Relaxed structures: In4GaAs5

In In4GaAs5, a fraction x of the In atoms was replaced by Al. Every composition used one cell of 20 atoms with 8 of these sites, and the atoms and the lattice relaxed.

In4GaAs5 (Cm), relaxed in LDA (GPAW):
{"group": "Cm", "cell": {"a": 7.258, "b": 4.223, "c": 17.326, "beta": 97.85}, "sites": [["As", "2a", 0.0006, 0, 0.0036], ["As", "2a", 0.0994, 0.5, 0.7996], ["As", "2a", 0.1981, 0, 0.5956], ["As", "2a", 0.2971, 0.5, 0.3919], ["As", "2a", 0.4027, 0, 0.2085], ["Ga", "2a", 0.2501, 0.5, 0.2496], ["In", "2a", 0.0498, 0.5, 0.6482], ["In", "2a", 0.1486, 0, 0.4441], ["In", "2a", 0.3525, 0, 0.0566], ["In", "2a", 0.4512, 0.5, 0.8524]]}

Al3In5Ga2As10 (Pm), relaxed in r2SCAN (VASP):
{"group": "Pm", "cell": {"a": 7.205, "b": 4.169, "c": 17.157, "beta": 98.03}, "sites": [["Al", "1a", 0.1477, 0, 0.4428], ["Al", "1b", 0.4536, 0.5, 0.8543], ["Al", "1b", 0.8494, 0.5, 0.054], ["As", "1a", 0.196, 0, 0.587], ["As", "1a", 0.4033, 0, 0.2091], ["As", "1a", 0.5852, 0, 0.806], ["As", "1a", 0.8128, 0, 0.3919], ["As", "1a", 0.9889, 0, 0.0095], ["As", "1b", 0.1179, 0.5, 0.8036], ["As", "1b", 0.2828, 0.5, 0.3954], ["As", "1b", 0.5148, 0.5, 0.999], ["As", "1b", 0.7001, 0.5, 0.5981], ["As", "1b", 0.898, 0.5, 0.1993], ["Ga", "1a", 0.7529, 0, 0.2479], ["Ga", "1b", 0.2453, 0.5, 0.2504], ["In", "1a", 0.3537, 0, 0.0542], ["In", "1a", 0.5452, 0, 0.6511], ["In", "1a", 0.9492, 0, 0.8545], ["In", "1b", 0.0561, 0.5, 0.6483], ["In", "1b", 0.6472, 0.5, 0.4436]]}

Al5In3Ga2As10 (Pm), relaxed in PBEsol (VASP):
{"group": "Pm", "cell": {"a": 7.089, "b": 4.112, "c": 16.881, "beta": 97.91}, "sites": [["Al", "1a", 0.1505, 0, 0.4454], ["Al", "1a", 0.3484, 0, 0.0543], ["Al", "1a", 0.5496, 0, 0.6496], ["Al", "1a", 0.9494, 0, 0.8541], ["Al", "1b", 0.8533, 0.5, 0.0516], ["As", "1a", 0, 0, 0.0025], ["As", "1a", 0.2122, 0, 0.593], ["As", "1a", 0.3992, 0, 0.202], ["As", "1a", 0.6123, 0, 0.7967], ["As", "1a", 0.8122, 0, 0.3921], ["As", "1b", 0.0892, 0.5, 0.8071], ["As", "1b", 0.2829, 0.5, 0.3946], ["As", "1b", 0.5038, 0.5, 0.0117], ["As", "1b", 0.6863, 0.5, 0.602], ["As", "1b", 0.9009, 0.5, 0.1982], ["Ga", "1a", 0.7511, 0, 0.2455], ["Ga", "1b", 0.247, 0.5, 0.2483], ["In", "1b", 0.0509, 0.5, 0.6505], ["In", "1b", 0.4542, 0.5, 0.855], ["In", "1b", 0.6465, 0.5, 0.4458]]}

Al5In3Ga2As10 (Pm), relaxed in LDA (GPAW):
{"group": "Pm", "cell": {"a": 7.022, "b": 4.076, "c": 16.721, "beta": 97.88}, "sites": [["Al", "1a", 0.1503, 0, 0.4458], ["Al", "1a", 0.3485, 0, 0.0539], ["Al", "1a", 0.5497, 0, 0.6496], ["Al", "1a", 0.9498, 0, 0.8538], ["Al", "1b", 0.8533, 0.5, 0.0513], ["As", "1a", 0.0002, 0, 0.0023], ["As", "1a", 0.2118, 0, 0.5935], ["As", "1a", 0.3992, 0, 0.2016], ["As", "1a", 0.6121, 0, 0.7968], ["As", "1a", 0.8116, 0, 0.3928], ["As", "1b", 0.0897, 0.5, 0.8068], ["As", "1b", 0.2832, 0.5, 0.3952], ["As", "1b", 0.5037, 0.5, 0.0112], ["As", "1b", 0.6867, 0.5, 0.602], ["As", "1b", 0.9008, 0.5, 0.198], ["Ga", "1a", 0.751, 0, 0.2457], ["Ga", "1b", 0.2473, 0.5, 0.2484], ["In", "1b", 0.0508, 0.5, 0.6504], ["In", "1b", 0.4542, 0.5, 0.8547], ["In", "1b", 0.6462, 0.5, 0.446]]}

Al5In3Ga2As10 (Pm), relaxed in LAK (VASP):
{"group": "Pm", "cell": {"a": 7.199, "b": 4.16, "c": 17.126, "beta": 98.11}, "sites": [["Al", "1a", 0.1518, 0, 0.4455], ["Al", "1a", 0.3497, 0, 0.0541], ["Al", "1a", 0.5492, 0, 0.65], ["Al", "1a", 0.9478, 0, 0.8537], ["Al", "1b", 0.8537, 0.5, 0.0516], ["As", "1a", 0.0005, 0, 0.0021], ["As", "1a", 0.2136, 0, 0.5928], ["As", "1a", 0.4001, 0, 0.2011], ["As", "1a", 0.6119, 0, 0.7965], ["As", "1a", 0.8148, 0, 0.3934], ["As", "1b", 0.0862, 0.5, 0.8069], ["As", "1b", 0.2828, 0.5, 0.3949], ["As", "1b", 0.5049, 0.5, 0.0117], ["As", "1b", 0.6841, 0.5, 0.6027], ["As", "1b", 0.9017, 0.5, 0.1976], ["Ga", "1a", 0.7525, 0, 0.2465], ["Ga", "1b", 0.2477, 0.5, 0.2482], ["In", "1b", 0.0491, 0.5, 0.6495], ["In", "1b", 0.4514, 0.5, 0.8546], ["In", "1b", 0.6465, 0.5, 0.4465]]}

Al3InGaAs5 (Pm), relaxed in r2SCAN (VASP):
{"group": "Pm", "cell": {"a": 7.046, "b": 4.078, "c": 16.774, "beta": 98.01}, "sites": [["Al", "1a", 0.1471, 0, 0.4452], ["Al", "1a", 0.3531, 0, 0.0542], ["Al", "1b", 0.0512, 0.5, 0.6449], ["Al", "1b", 0.4483, 0.5, 0.8544], ["Al", "1b", 0.6502, 0.5, 0.4455], ["Al", "1b", 0.8489, 0.5, 0.054], ["As", "1a", 0.0044, 0, 0.0105], ["As", "1a", 0.1829, 0, 0.5927], ["As", "1a", 0.4017, 0, 0.2019], ["As", "1a", 0.5868, 0, 0.8067], ["As", "1a", 0.7988, 0, 0.3977], ["As", "1b", 0.114, 0.5, 0.7927], ["As", "1b", 0.3001, 0.5, 0.399], ["As", "1b", 0.499, 0.5, 0.0036], ["As", "1b", 0.712, 0.5, 0.5929], ["As", "1b", 0.8998, 0.5, 0.2019], ["Ga", "1a", 0.7503, 0, 0.2503], ["Ga", "1b", 0.2504, 0.5, 0.2503], ["In", "1a", 0.5463, 0, 0.649], ["In", "1a", 0.9545, 0, 0.8524]]}

Al4GaAs5 (Cm), relaxed in r2SCAN (VASP):
{"group": "Cm", "cell": {"a": 6.944, "b": 4.021, "c": 16.522, "beta": 97.98}, "sites": [["Al", "2a", 0.0499, 0.5, 0.6498], ["Al", "2a", 0.1499, 0, 0.4496], ["Al", "2a", 0.3503, 0, 0.05], ["Al", "2a", 0.4499, 0.5, 0.85], ["As", "2a", 0.0001, 0, 0.0002], ["As", "2a", 0.0997, 0.5, 0.8], ["As", "2a", 0.1998, 0, 0.5999], ["As", "2a", 0.2999, 0.5, 0.4003], ["As", "2a", 0.4001, 0, 0.1999], ["Ga", "2a", 0.2503, 0.5, 0.2503]]}

Al4GaAs5 (Cm), relaxed in LDA (GPAW):
{"group": "Cm", "cell": {"a": 6.893, "b": 3.996, "c": 16.398, "beta": 97.94}, "sites": [["Al", "2a", 0.05, 0, 0.15], ["Al", "2a", 0.1497, 0.5, 0.9501], ["Al", "2a", 0.3501, 0.5, 0.5503], ["Al", "2a", 0.4498, 0, 0.3501], ["As", "2a", 0.1002, 0.5, 0.8002], ["As", "2a", 0.2001, 0, 0.5996], ["As", "2a", 0.3, 0.5, 0.4], ["As", "2a", 0.4003, 0, 0.1999], ["As", "2a", 0.4999, 0.5, 0.9998], ["Ga", "2a", 0.2499, 0, 0.7498]]}

Al4GaAs5 (Cm), relaxed in LAK (VASP):
{"group": "Cm", "cell": {"a": 7.023, "b": 4.063, "c": 16.708, "beta": 98.0}, "sites": [["Al", "2a", 0.0503, 0, 0.1505], ["Al", "2a", 0.1489, 0.5, 0.9506], ["Al", "2a", 0.351, 0.5, 0.5497], ["Al", "2a", 0.4513, 0, 0.3501], ["As", "2a", 0.0987, 0.5, 0.8007], ["As", "2a", 0.2006, 0, 0.5987], ["As", "2a", 0.3013, 0.5, 0.3998], ["As", "2a", 0.4005, 0, 0.2002], ["As", "2a", 0.4991, 0.5, 0.0004], ["Ga", "2a", 0.2481, 0, 0.7492]]}
